Relaxed structures: Sc2Pd2Sn

In Sc2Pd2Sn, a fraction x of the Sn atoms was replaced by Pb. Every composition used one cell of 10 atoms with 2 of these sites, and the atoms and the lattice relaxed.

Sc2Pd2Sn (P4/mbm), relaxed in MS0 (VASP):
{"group": "P4/mbm", "cell": {"a": 7.502, "c": 3.361}, "sites": [["Pd", "4g", 0.1299, 0.6299, 0], ["Sc", "4h", 0.1672, 0.3328, 0.5], ["Sn", "2a", 0, 0, 0]]}

Sc2Pd2Sn (P4/mbm), relaxed in HSE06 (our DFT code):
{"group": "P4/mbm", "cell": {"a": 7.571, "c": 3.309}, "sites": [["Pd", "4g", 0.1293, 0.6293, 0], ["Sc", "4h", 0.1675, 0.3325, 0.5], ["Sn", "2a", 0, 0, 0]]}

Sc2Pd2Sn (P4/mbm), relaxed in HSEsol+SOC (our DFT code):
{"group": "P4/mbm", "cell": {"a": 7.496, "c": 3.276}, "sites": [["Pd", "4g", 0.1292, 0.6292, 0], ["Sc", "4h", 0.1678, 0.3322, 0.5], ["Sn", "2a", 0, 0, 0]]}

Sc4Pd4SnPb (P4/m), relaxed in MS0 (VASP):
{"group": "P4/m", "cell": {"a": 7.568, "c": 3.346}, "sites": [["Pb", "1a", 0, 0, 0], ["Pd", "4j", 0.1323, 0.6252, 0], ["Sc", "4k", 0.1675, 0.3339, 0.5], ["Sn", "1c", 0.5, 0.5, 0]]}

Sc4Pd4SnPb (P4/m), relaxed in HSE06 (our DFT code):
{"group": "P4/m", "cell": {"a": 7.614, "c": 3.319}, "sites": [["Pb", "1a", 0, 0, 0], ["Pd", "4j", 0.1301, 0.6271, 0], ["Sc", "4k", 0.171, 0.3372, 0.5], ["Sn", "1c", 0.5, 0.5, 0]]}

Sc4Pd4SnPb (P4/m), relaxed in HSEsol+SOC (our DFT code):
{"group": "P4/m", "cell": {"a": 7.531, "c": 3.286}, "sites": [["Pb", "1a", 0, 0, 0], ["Pd", "4j", 0.1301, 0.6271, 0], ["Sc", "4k", 0.1709, 0.3362, 0.5], ["Sn", "1c", 0.5, 0.5, 0]]}

Sc2Pd2Pb (P4/mbm), relaxed in MS0 (VASP):
{"group": "P4/mbm", "cell": {"a": 7.623, "c": 3.34}, "sites": [["Pb", "2a", 0, 0, 0], ["Pd", "4g", 0.1277, 0.6277, 0], ["Sc", "4h", 0.1664, 0.3336, 0.5]]}

Sc2Pd2Pb (P4/mbm), relaxed in HSE06 (our DFT code):
{"group": "P4/mbm", "cell": {"a": 7.667, "c": 3.321}, "sites": [["Pb", "2a", 0, 0, 0], ["Pd", "4g", 0.128, 0.628, 0], ["Sc", "4h", 0.1656, 0.3344, 0.5]]}

Sc2Pd2Pb (P4/mbm), relaxed in HSEsol+SOC (our DFT code):
{"group": "P4/mbm", "cell": {"a": 7.576, "c": 3.288}, "sites": [["Pb", "2a", 0, 0, 0], ["Pd", "4g", 0.128, 0.628, 0], ["Sc", "4h", 0.1665, 0.3335, 0.5]]}
